Relaxed structures from a DFT study of interstitial Ni in HfO2 (Pca21)

They can include metastable forms and reference structures, such as a clean host or a free molecule. Learned potentials proposed many of the starting structures, and made any amorphous part.

A periodic cell (Hf32NiO64, charge +3, net moment 1 μB), relaxed in DD-RSH-CAM:
97
Lattice="10.4923 0 0 5.2462 -10.0601 0 5.2462 0 -10.1175" pbc="T T T"
Hf 10.646 -8.868 -10.067
Hf 16.337 -8.863 -10.069
Hf 18.579 -6.137 -10.098
Hf 13.252 -5.994 -10.096
Hf 10.672 -3.825 -10.103
Hf 13.385 -1.225 -10.089
Ni 13.719 -8.683 -9.902
O 12.429 -9.775 -9.073
O 14.847 -9.843 -8.994
O 20.057 -10.03 -8.826
O 11.898 -5.157 -8.82
O 17.169 -5.154 -8.834
O 14.535 -4.857 -8.844
O 9.289 -4.809 -8.832
O 12.196 -0.065 -8.829
O 13.784 -7.266 -8.428
O 8.625 -7.228 -8.373
O 6.048 -2.719 -8.437
O 16.567 -7.805 -8.299
O 11.228 -2.786 -8.347
O 13.856 -2.241 -8.293
O 8.596 -2.137 -8.339
O 11.188 -7.837 -8.229
Hf 10.285 -6.187 -7.553
Hf 15.577 -6.198 -7.583
Hf 7.707 -3.829 -7.57
Hf 10.331 -1.174 -7.561
Hf 12.909 -3.837 -7.524
Hf 18.265 -8.803 -7.443
Hf 5.027 -1.308 -7.432
Hf 12.896 -8.692 -7.272
O 6.394 -0.113 -6.392
O 9.021 -9.942 -6.262
O 14.273 -9.915 -6.344
O 6.421 -5.216 -6.311
O 11.667 -5.213 -6.289
O 14.314 -4.862 -6.315
O 9.029 -4.849 -6.294
O 11.645 -0.148 -6.324
O 14.852 -7.311 -5.938
O 7.048 -2.805 -5.856
O 9.665 -7.264 -5.825
O 12.332 -2.857 -5.786
O 9.723 -2.205 -5.835
O 7.075 -7.859 -5.731
O 4.446 -2.236 -5.72
O 12.274 -7.824 -5.597
Hf 15.846 -8.884 -5.06
Hf 8.005 -1.207 -5.061
Hf 10.56 -8.899 -4.998
Hf 8.011 -6.193 -5.01
Hf 13.267 -6.144 -5.002
Hf 5.399 -3.885 -5.014
Hf 10.602 -3.856 -5.026
Hf 13.208 -1.222 -5.01
O 9.211 -9.899 -3.769
O 14.484 -9.887 -3.81
O 6.635 -5.198 -3.771
O 11.852 -5.245 -3.763
O 9.264 -4.883 -3.77
O 14.494 -4.853 -3.785
O 6.608 -0.205 -3.838
O 11.835 -0.201 -3.817
O 5.937 -7.88 -3.262
O 13.855 -7.216 -3.29
O 11.199 -2.851 -3.278
O 8.578 -2.194 -3.31
O 11.155 -7.948 -3.177
O 8.58 -7.239 -3.249
O 5.957 -2.85 -3.246
O 3.312 -2.185 -3.229
Hf 7.647 -8.937 -2.625
Hf 12.974 -8.916 -2.59
Hf 5.069 -6.207 -2.5
Hf 10.318 -6.241 -2.518
Hf 12.92 -3.875 -2.54
Hf 7.7 -3.831 -2.52
Hf 5.07 -1.18 -2.523
Hf 10.311 -1.169 -2.522
O 8.942 -9.907 -1.278
O 9.113 -4.877 -1.266
O 3.844 -4.827 -1.265
O 1.151 -0.151 -1.268
O 6.519 -0.221 -1.279
O 14.322 -9.866 -1.244
O 11.685 -5.259 -1.239
O 6.473 -5.199 -1.246
O 12.542 -7.808 -0.824
O 12.39 -2.905 -0.777
O 9.786 -2.223 -0.786
O 7.225 -7.815 -0.721
O 4.616 -7.165 -0.705
O 7.19 -2.876 -0.71
O 4.541 -2.172 -0.748
O 9.713 -7.394 -0.575
Hf 10.678 -3.865 -0.004
Hf 2.806 -1.331 -0.022

A periodic cell (Hf32NiO64, charge +2, net moment 2 μB), relaxed in DD-RSH-CAM:
97
Lattice="10.4923 0 0 5.2462 -10.0601 0 5.2462 0 -10.1175" pbc="T T T"
Hf 10.651 -8.861 -10.075
Hf 16.243 -8.888 -10.081
Hf 18.562 -6.158 -10.102
Hf 15.922 -3.859 -10.114
Hf 10.664 -3.827 -10.104
Hf 8.067 -1.298 -10.095
Hf 13.366 -1.213 -10.1
Ni 13.694 -8.652 -9.891
O 12.288 -9.904 -8.989
O 14.826 -9.948 -8.943
O 19.972 -9.966 -8.81
O 11.9 -5.173 -8.835
O 17.157 -5.171 -8.837
O 14.528 -4.86 -8.849
O 9.286 -4.823 -8.839
O 12.144 -0.099 -8.838
O 13.779 -7.274 -8.415
O 6.028 -2.75 -8.399
O 16.537 -7.838 -8.309
O 8.606 -7.21 -8.349
O 11.234 -2.811 -8.344
O 8.604 -2.183 -8.32
O 13.857 -2.225 -8.301
O 11.182 -7.838 -8.249
Hf 10.295 -6.187 -7.557
Hf 15.574 -6.211 -7.595
Hf 7.703 -3.848 -7.566
Hf 10.352 -1.188 -7.556
Hf 18.265 -8.834 -7.492
Hf 12.924 -3.847 -7.542
Hf 5.037 -1.265 -7.471
Hf 12.882 -8.757 -7.321
O 9.035 -9.922 -6.263
O 14.283 -9.912 -6.331
O 6.422 -5.222 -6.319
O 11.681 -5.211 -6.299
O 9.042 -4.85 -6.298
O 14.318 -4.861 -6.319
O 11.67 -0.16 -6.324
O 6.396 -0.135 -6.347
O 14.902 -7.281 -5.905
O 7.106 -7.869 -5.758
O 9.706 -7.24 -5.806
O 12.354 -2.853 -5.791
O 7.086 -2.829 -5.826
O 4.471 -2.221 -5.754
O 9.741 -2.2 -5.797
O 12.303 -7.842 -5.634
Hf 15.864 -8.883 -5.072
Hf 10.575 -8.887 -4.989
Hf 8.019 -6.203 -5.021
Hf 13.275 -6.159 -5.009
Hf 5.402 -3.881 -5.028
Hf 10.623 -3.86 -5.024
Hf 8.018 -1.204 -5.047
Hf 13.228 -1.208 -5.016
O 9.227 -9.894 -3.761
O 14.501 -9.88 -3.803
O 6.645 -5.196 -3.781
O 11.874 -5.232 -3.767
O 9.27 -4.873 -3.772
O 14.512 -4.859 -3.786
O 6.624 -0.193 -3.818
O 11.853 -0.193 -3.812
O 5.937 -7.871 -3.302
O 8.585 -7.231 -3.259
O 13.846 -7.21 -3.276
O 5.959 -2.838 -3.262
O 11.203 -2.848 -3.267
O 8.58 -2.177 -3.28
O 11.173 -7.93 -3.186
O 3.325 -2.19 -3.246
Hf 7.64 -8.907 -2.598
Hf 12.977 -8.907 -2.572
Hf 5.074 -6.214 -2.498
Hf 10.315 -6.241 -2.499
Hf 12.929 -3.867 -2.528
Hf 7.695 -3.827 -2.529
Hf 5.067 -1.179 -2.52
Hf 10.324 -1.162 -2.519
O 8.981 -9.881 -1.257
O 6.455 -5.167 -1.261
O 3.835 -4.832 -1.263
O 9.097 -4.847 -1.271
O 6.513 -0.221 -1.277
O 1.167 -0.141 -1.271
O 14.329 -9.864 -1.245
O 11.69 -5.238 -1.243
O 7.124 -7.756 -0.808
O 12.507 -7.84 -0.791
O 1.907 -2.886 -0.756
O 4.544 -2.179 -0.754
O 9.801 -2.199 -0.761
O 4.567 -7.171 -0.712
O 7.186 -2.863 -0.716
O 9.749 -7.303 -0.629
Hf 7.995 -6.022 -0.014

A periodic cell (Hf32NiO64, charge +1, net moment 1 μB), relaxed in DD-RSH-CAM:
97
Lattice="10.4923 0 0 5.2462 -10.0601 0 5.2462 0 -10.1175" pbc="T T T"
Hf 8.033 -1.179 -10.111
Hf 13.298 -1.19 -10.116
O 14.526 -9.881 -8.858
O 11.918 -5.171 -8.873
O 17.15 -5.217 -8.867
O 9.279 -4.809 -8.882
O 14.529 -4.843 -8.868
O 11.878 -0.208 -8.873
O 19.83 -9.869 -8.843
O 6.672 -0.144 -8.848
O 16.398 -7.878 -8.355
O 11.286 -7.749 -8.436
O 8.553 -7.182 -8.305
O 13.834 -7.204 -8.331
O 5.969 -2.871 -8.338
O 11.206 -2.86 -8.324
O 8.563 -2.171 -8.314
O 13.841 -2.17 -8.332
Hf 12.982 -8.884 -7.576
Hf 17.993 -8.885 -7.585
Hf 15.557 -6.183 -7.592
Hf 10.359 -6.046 -7.628
Hf 7.695 -3.863 -7.592
Hf 12.964 -3.837 -7.589
Hf 5.1 -1.246 -7.559
Hf 10.301 -1.199 -7.592
Ni 9.936 -8.595 -7.373
O 9.017 -9.936 -6.33
O 14.312 -9.889 -6.323
O 6.468 -5.224 -6.34
O 11.717 -5.193 -6.333
O 9.101 -4.859 -6.344
O 14.331 -4.856 -6.335
O 6.466 -0.228 -6.285
O 11.644 -0.173 -6.33
O 9.837 -7.26 -5.851
O 7.128 -7.885 -5.799
O 12.427 -7.904 -5.784
O 15.027 -7.214 -5.808
O 7.163 -2.879 -5.796
O 12.405 -2.847 -5.803
O 4.537 -2.216 -5.796
O 9.777 -2.19 -5.796
Hf 8.058 -6.225 -5.081
Hf 13.305 -6.218 -5.055
Hf 5.433 -3.882 -5.053
Hf 8.046 -1.2 -5.058
Hf 15.879 -8.889 -5.031
Hf 10.676 -3.846 -5.044
Hf 13.287 -1.199 -5.04
Hf 10.74 -8.912 -4.941
O 9.316 -9.916 -3.786
O 14.544 -9.909 -3.785
O 6.689 -5.239 -3.812
O 11.922 -5.221 -3.805
O 9.298 -4.873 -3.817
O 14.547 -4.873 -3.802
O 6.7 -0.188 -3.764
O 11.927 -0.188 -3.809
O 5.972 -7.903 -3.254
O 8.628 -7.247 -3.326
O 13.855 -7.232 -3.279
O 5.973 -2.877 -3.265
O 11.227 -2.866 -3.269
O 3.355 -2.2 -3.265
O 8.604 -2.205 -3.269
O 11.248 -7.885 -3.229
Hf 7.724 -8.897 -2.551
Hf 12.987 -8.892 -2.494
Hf 5.094 -6.218 -2.529
Hf 10.332 -6.201 -2.529
Hf 7.717 -3.873 -2.541
Hf 12.966 -3.874 -2.524
Hf 5.096 -1.208 -2.511
Hf 10.336 -1.206 -2.53
O 9.086 -9.89 -1.272
O 14.353 -9.894 -1.255
O 6.469 -5.214 -1.276
O 11.714 -5.226 -1.278
O 3.85 -4.862 -1.276
O 9.088 -4.864 -1.281
O 1.233 -0.204 -1.283
O 6.47 -0.19 -1.268
O 7.172 -7.885 -0.781
O 4.528 -7.227 -0.753
O 9.771 -7.219 -0.761
O 7.165 -2.845 -0.751
O 12.406 -7.902 -0.716
O 1.919 -2.865 -0.737
O 4.533 -2.173 -0.727
O 9.787 -2.188 -0.737
Hf 5.458 -8.898 -0.07
Hf 10.637 -8.906 -0.034
Hf 8.044 -6.216 -0.003
Hf 13.288 -6.223 0.001
Hf 10.672 -3.874 -0.018
Hf 5.434 -3.84 -0.026

A periodic cell (Hf32NiO64), relaxed in DD-RSH-CAM:
97
Lattice="10.4923 0 0 5.2462 -10.0601 0 5.2462 0 -10.1175" pbc="T T T"
Hf 13.277 -6.233 -10.101
Hf 18.536 -6.225 -10.112
O 19.741 -9.93 -8.953
O 14.514 -9.895 -8.876
O 17.155 -5.229 -8.862
O 9.284 -4.851 -8.86
O 14.536 -4.859 -8.856
O 6.657 -0.179 -8.889
O 11.862 -0.21 -8.877
O 11.92 -5.184 -8.848
O 11.279 -7.76 -8.463
O 16.418 -7.887 -8.343
O 8.581 -7.206 -8.285
O 13.832 -7.223 -8.31
O 5.977 -2.868 -8.34
O 11.204 -2.863 -8.315
O 8.581 -2.188 -8.33
O 13.839 -2.182 -8.334
Hf 12.92 -8.911 -7.56
Hf 18.056 -8.887 -7.607
Hf 15.558 -6.2 -7.582
Hf 7.693 -3.864 -7.588
Hf 12.965 -3.838 -7.585
Hf 5.11 -1.199 -7.596
Hf 10.309 -1.186 -7.598
Hf 10.333 -6.102 -7.547
Ni 10.111 -8.675 -7.448
O 9.097 -9.849 -6.382
O 14.356 -9.874 -6.342
O 6.461 -5.223 -6.334
O 11.728 -5.193 -6.316
O 9.094 -4.818 -6.333
O 14.337 -4.846 -6.327
O 6.569 -0.348 -6.271
O 11.704 -0.187 -6.343
O 7.157 -7.893 -5.802
O 12.469 -7.906 -5.759
O 15.049 -7.194 -5.78
O 7.184 -2.913 -5.77
O 12.413 -2.847 -5.786
O 4.543 -2.181 -5.803
O 9.796 -2.178 -5.79
O 9.824 -7.082 -5.639
Hf 10.739 -8.881 -5.053
Hf 15.899 -8.892 -5.056
Hf 8.047 -6.209 -5.051
Hf 5.433 -3.862 -5.055
Hf 8.06 -1.199 -5.056
Hf 13.307 -1.179 -5.064
Hf 13.308 -6.2 -5.044
Hf 10.673 -3.852 -5.039
O 9.3 -9.889 -3.829
O 14.54 -9.899 -3.815
O 6.658 -5.22 -3.789
O 11.918 -5.211 -3.796
O 14.54 -4.856 -3.794
O 9.278 -4.834 -3.788
O 6.683 -0.175 -3.78
O 11.919 -0.191 -3.826
O 5.957 -7.904 -3.263
O 13.843 -7.213 -3.265
O 5.966 -2.856 -3.268
O 11.218 -2.866 -3.261
O 3.341 -2.182 -3.279
O 11.23 -7.874 -3.232
O 8.567 -7.2 -3.244
O 8.587 -2.196 -3.245
Hf 7.715 -8.895 -2.56
Hf 12.955 -8.882 -2.522
Hf 5.086 -6.217 -2.527
Hf 10.316 -6.21 -2.536
Hf 7.702 -3.872 -2.52
Hf 12.959 -3.864 -2.524
Hf 5.089 -1.179 -2.546
Hf 10.322 -1.198 -2.548
O 9.084 -9.891 -1.292
O 14.337 -9.903 -1.311
O 6.449 -5.23 -1.256
O 11.701 -5.226 -1.274
O 3.832 -4.869 -1.265
O 9.069 -4.87 -1.258
O 1.226 -0.211 -1.304
O 6.458 -0.191 -1.277
O 7.16 -7.902 -0.776
O 4.519 -7.238 -0.755
O 12.406 -7.908 -0.708
O 9.774 -7.218 -0.738
O 1.915 -2.87 -0.737
O 7.153 -2.874 -0.732
O 4.536 -2.186 -0.748
O 9.78 -2.197 -0.749
Hf 5.428 -8.924 -0.089
Hf 10.635 -8.907 -0.026
Hf 5.423 -3.857 -0.001
Hf 10.662 -3.874 -0.009
Hf 2.8 -1.19 -0.012
Hf 8.037 -1.187 -0.02

A periodic cell (Hf32NiO64, charge -2), relaxed in DD-RSH-CAM:
97
Lattice="10.4923 0 0 5.2462 -10.0601 0 5.2462 0 -10.1175" pbc="T T T"
Hf 15.909 -8.902 -10.113
Hf 18.546 -6.223 -10.104
Hf 15.881 -3.876 -10.089
Hf 10.667 -3.837 -10.074
Hf 13.183 -6.354 -9.977
O 14.543 -9.919 -8.917
O 19.783 -9.919 -8.941
O 11.586 -7.497 -8.879
O 9.3 -4.87 -8.858
O 6.661 -0.168 -8.917
O 11.912 -0.199 -8.867
O 17.174 -5.224 -8.846
O 11.973 -5.067 -8.826
O 14.56 -4.887 -8.824
O 13.861 -2.19 -8.365
O 16.473 -7.895 -8.321
O 8.605 -7.219 -8.301
O 5.969 -2.856 -8.307
O 11.209 -2.819 -8.29
O 8.579 -2.192 -8.335
O 13.897 -7.24 -8.211
Ni 10.106 -8.474 -7.844
Hf 15.592 -6.222 -7.569
Hf 7.702 -3.854 -7.587
Hf 13.004 -3.82 -7.573
Hf 10.296 -1.153 -7.599
Hf 5.095 -1.122 -7.569
Hf 12.76 -8.858 -7.53
Hf 18.162 -8.923 -7.542
Hf 10.387 -6.167 -7.505
O 14.305 -9.869 -6.36
O 6.491 -5.239 -6.313
O 11.769 -5.23 -6.291
O 14.357 -4.852 -6.31
O 9.121 -4.806 -6.331
O 6.556 -0.383 -6.267
O 11.652 -0.182 -6.344
O 3.72 -0.006 -6.307
O 7.2 -7.911 -5.767
O 7.202 -2.932 -5.753
O 12.393 -2.888 -5.783
O 4.534 -2.247 -5.785
O 9.796 -2.174 -5.77
O 12.464 -7.915 -5.688
O 15.07 -7.179 -5.746
O 9.826 -7.023 -5.566
Hf 10.648 -8.87 -5.194
Hf 15.874 -8.904 -5.081
Hf 8.049 -1.196 -5.057
Hf 8.05 -6.188 -5.032
Hf 13.313 -6.192 -5.029
Hf 5.443 -3.868 -5.044
Hf 10.657 -3.879 -5.042
Hf 13.258 -1.255 -5.019
O 9.279 -9.897 -3.85
O 14.512 -9.896 -3.829
O 6.662 -5.23 -3.751
O 11.909 -5.214 -3.774
O 14.539 -4.855 -3.78
O 9.27 -4.825 -3.757
O 6.649 -0.182 -3.796
O 11.87 -0.218 -3.845
O 5.932 -7.918 -3.299
O 13.827 -7.205 -3.257
O 5.959 -2.862 -3.253
O 11.217 -2.859 -3.273
O 11.187 -7.886 -3.213
O 8.559 -7.201 -3.25
O 3.337 -2.193 -3.227
O 8.572 -2.198 -3.229
Hf 7.723 -8.927 -2.637
Hf 12.91 -8.872 -2.552
Hf 5.095 -1.16 -2.558
Hf 10.3 -1.197 -2.556
Hf 5.088 -6.226 -2.523
Hf 10.279 -6.234 -2.492
Hf 7.699 -3.884 -2.47
Hf 12.937 -3.878 -2.493
O 9.09 -9.891 -1.322
O 14.335 -9.897 -1.327
O 11.669 -5.221 -1.25
O 3.804 -4.877 -1.26
O 1.247 -0.239 -1.333
O 6.463 -0.188 -1.274
O 6.395 -5.215 -1.219
O 9.025 -4.892 -1.218
O 7.185 -7.906 -0.964
O 4.498 -7.25 -0.796
O 9.784 -2.204 -0.76
O 12.402 -7.892 -0.726
O 9.754 -7.228 -0.672
O 1.912 -2.882 -0.711
O 7.152 -2.845 -0.723
O 4.544 -2.18 -0.742
Hf 5.5 -8.884 -0.145
Hf 2.812 -1.179 -0.026
Hf 8.053 -1.169 -0.021

A periodic cell (Hf32NiO64, charge +2, net moment 2 μB), relaxed in DD-RSH-CAM:
97
Lattice="10.4923 0 0 5.2462 -10.0601 0 5.2462 0 -10.1175" pbc="T T T"
Hf 10.598 -8.895 -10.081
Hf 18.569 -6.164 -10.116
Hf 7.983 -1.289 -10.076
Hf 13.302 -1.21 -10.111
Ni 13.685 -8.673 -9.886
O 14.613 -9.86 -8.875
O 11.905 -5.185 -8.865
O 17.158 -5.207 -8.869
O 14.522 -4.902 -8.861
O 9.288 -4.845 -8.86
O 11.978 -0.15 -8.854
O 19.796 -9.905 -8.828
O 6.674 -0.196 -8.813
O 13.73 -7.376 -8.519
O 11.16 -7.906 -8.287
O 16.506 -7.86 -8.325
O 8.586 -7.215 -8.342
O 5.971 -2.858 -8.342
O 11.211 -2.826 -8.341
O 8.586 -2.191 -8.325
O 13.84 -2.212 -8.33
Hf 10.302 -6.22 -7.576
Hf 15.589 -6.217 -7.599
Hf 7.697 -3.873 -7.579
Hf 12.925 -3.846 -7.563
Hf 5.064 -1.212 -7.569
Hf 10.326 -1.183 -7.573
Hf 18.23 -8.882 -7.536
Hf 12.836 -8.91 -7.41
O 6.428 -5.239 -6.352
O 9.048 -9.912 -6.278
O 14.279 -9.93 -6.316
O 11.683 -5.222 -6.332
O 9.054 -4.877 -6.328
O 14.312 -4.881 -6.349
O 6.391 -0.192 -6.28
O 11.668 -0.18 -6.334
O 14.941 -7.276 -5.913
O 7.123 -7.894 -5.77
O 9.738 -7.24 -5.802
O 7.133 -2.879 -5.8
O 12.379 -2.869 -5.794
O 4.501 -2.214 -5.796
O 9.76 -2.206 -5.813
O 12.335 -7.882 -5.733
Hf 15.869 -8.898 -5.078
Hf 13.269 -6.196 -5.056
Hf 5.394 -3.879 -5.078
Hf 10.632 -3.873 -5.053
Hf 10.601 -8.895 -4.993
Hf 8.027 -6.22 -5.046
Hf 8.02 -1.221 -5.036
Hf 13.262 -1.218 -5.04
O 14.518 -9.893 -3.795
O 6.635 -5.214 -3.813
O 11.888 -5.229 -3.808
O 9.262 -4.865 -3.802
O 14.505 -4.859 -3.819
O 6.645 -0.201 -3.794
O 11.873 -0.203 -3.817
O 9.255 -9.901 -3.729
O 5.947 -7.881 -3.292
O 8.589 -7.231 -3.271
O 13.849 -7.22 -3.303
O 11.2 -2.86 -3.273
O 5.953 -2.848 -3.287
O 3.334 -2.19 -3.251
O 8.585 -2.183 -3.264
O 11.204 -7.908 -3.226
Hf 7.646 -8.902 -2.614
Hf 12.978 -8.912 -2.575
Hf 7.692 -3.853 -2.565
Hf 12.928 -3.878 -2.554
Hf 5.069 -6.204 -2.541
Hf 10.333 -6.223 -2.528
Hf 5.086 -1.222 -2.521
Hf 10.325 -1.182 -2.514
O 14.309 -9.886 -1.255
O 6.466 -5.193 -1.288
O 11.722 -5.221 -1.28
O 3.852 -4.829 -1.284
O 9.103 -4.794 -1.294
O 6.465 -0.191 -1.283
O 1.168 -0.135 -1.26
O 8.938 -9.797 -1.166
O 12.504 -7.863 -0.771
O 7.184 -7.804 -0.764
O 7.146 -2.856 -0.756
O 12.382 -2.881 -0.761
O 4.579 -7.193 -0.74
O 9.845 -7.165 -0.712
O 9.794 -2.176 -0.721
O 4.515 -2.146 -0.731
Hf 10.926 -8.833 -0.002
Hf 8.019 -6.024 -0.049
Hf 10.668 -3.872 -0.005
Hf 5.41 -3.834 0

A periodic cell (Hf32NiO64, charge +1, net moment 1 μB), relaxed in HSE06:
97
Lattice="10.4923 0 0 5.2462 -10.0601 0 5.2462 0 -10.1175" pbc="T T T"
Hf 10.632 -8.891 -10.107
Hf 8.015 -1.232 -10.092
Ni 13.678 -8.575 -9.906
O 14.58 -9.917 -8.863
O 19.773 -9.88 -8.852
O 11.882 -5.205 -8.869
O 17.132 -5.233 -8.872
O 9.267 -4.846 -8.867
O 14.499 -4.847 -8.874
O 11.952 -0.185 -8.859
O 6.623 -0.258 -8.813
O 13.77 -7.255 -8.379
O 11.169 -7.913 -8.303
O 16.474 -7.896 -8.318
O 8.571 -7.204 -8.325
O 5.94 -2.894 -8.311
O 11.194 -2.857 -8.321
O 8.569 -2.201 -8.312
O 13.818 -2.184 -8.312
Hf 18.219 -8.892 -7.565
Hf 10.306 -6.214 -7.593
Hf 15.556 -6.222 -7.619
Hf 7.684 -3.882 -7.59
Hf 12.927 -3.853 -7.581
Hf 5.063 -1.202 -7.59
Hf 10.32 -1.196 -7.576
Hf 12.862 -8.928 -7.491
O 14.32 -4.865 -6.35
O 9.07 -9.9 -6.314
O 14.299 -9.909 -6.322
O 6.44 -5.252 -6.345
O 11.697 -5.233 -6.336
O 9.069 -4.863 -6.337
O 6.422 -0.206 -6.294
O 11.693 -0.201 -6.338
O 14.991 -7.235 -5.851
O 7.152 -7.914 -5.769
O 12.369 -7.898 -5.754
O 9.763 -7.22 -5.799
O 7.151 -2.89 -5.781
O 12.392 -2.88 -5.784
O 4.518 -2.198 -5.784
O 9.773 -2.19 -5.785
Hf 15.879 -8.9 -5.093
Hf 8.026 -6.216 -5.064
Hf 13.276 -6.207 -5.069
Hf 5.4 -3.88 -5.077
Hf 10.639 -3.879 -5.062
Hf 13.272 -1.204 -5.062
Hf 10.624 -8.894 -5.032
Hf 8.022 -1.207 -5.049
O 9.247 -9.885 -3.787
O 14.513 -9.881 -3.804
O 6.637 -5.226 -3.81
O 11.886 -5.235 -3.812
O 9.256 -4.853 -3.809
O 14.508 -4.854 -3.814
O 6.639 -0.201 -3.801
O 11.872 -0.213 -3.818
O 5.934 -7.896 -3.305
O 8.579 -7.216 -3.269
O 13.828 -7.208 -3.279
O 5.939 -2.854 -3.27
O 11.187 -2.875 -3.258
O 3.32 -2.177 -3.251
O 11.193 -7.911 -3.236
O 8.573 -2.162 -3.245
Hf 7.656 -8.9 -2.61
Hf 12.966 -8.907 -2.57
Hf 12.932 -3.873 -2.55
Hf 7.681 -3.843 -2.566
Hf 5.073 -6.214 -2.54
Hf 10.321 -6.218 -2.539
Hf 5.066 -1.184 -2.531
Hf 10.329 -1.178 -2.53
O 14.336 -9.87 -1.272
O 9.037 -9.842 -1.255
O 6.451 -5.176 -1.289
O 11.716 -5.228 -1.283
O 3.841 -4.833 -1.284
O 9.093 -4.796 -1.3
O 1.21 -0.153 -1.266
O 6.497 -0.218 -1.284
O 12.466 -7.885 -0.758
O 7.083 -7.752 -0.844
O 4.54 -7.194 -0.731
O 9.819 -7.165 -0.708
O 1.908 -2.877 -0.738
O 7.164 -2.872 -0.725
O 4.531 -2.154 -0.733
O 9.807 -2.16 -0.715
Hf 10.857 -8.885 -0.003
Hf 13.298 -6.18 -0.01
Hf 8.01 -6.04 -0.046
Hf 10.668 -3.865 -0.012
Hf 5.394 -3.835 -0.007
Hf 8.061 -1.198 -0.009
